Relaxed structures: Sn3GeO4

In Sn3GeO4, every Ge atom was replaced by Cd or Pb. Each began in the structure of Sn3GeO4, and the atoms and the lattice relaxed within its symmetry.

Sn3CdO4 (Cm), held on the lattice of Sn3GeO4, relaxed in rev-vdW-DF2 (VASP):
{"group": "Cm", "cell": {"a": 5.024, "b": 4.622, "c": 11.835, "beta": 91.32}, "sites": [["Cd", "2a", 0.3098, 0.5, 0.9958], ["O", "2a", 0.1385, 0, 0.6925], ["O", "2a", 0.1594, 0.5, 0.5641], ["O", "2a", 0.3491, 0, 0.0256], ["O", "2a", 0.4065, 0.5, 0.1822], ["Sn", "2a", 0.0836, 0, 0.5035], ["Sn", "2a", 0.2204, 0.5, 0.7408], ["Sn", "2a", 0.3328, 0, 0.2125]]}
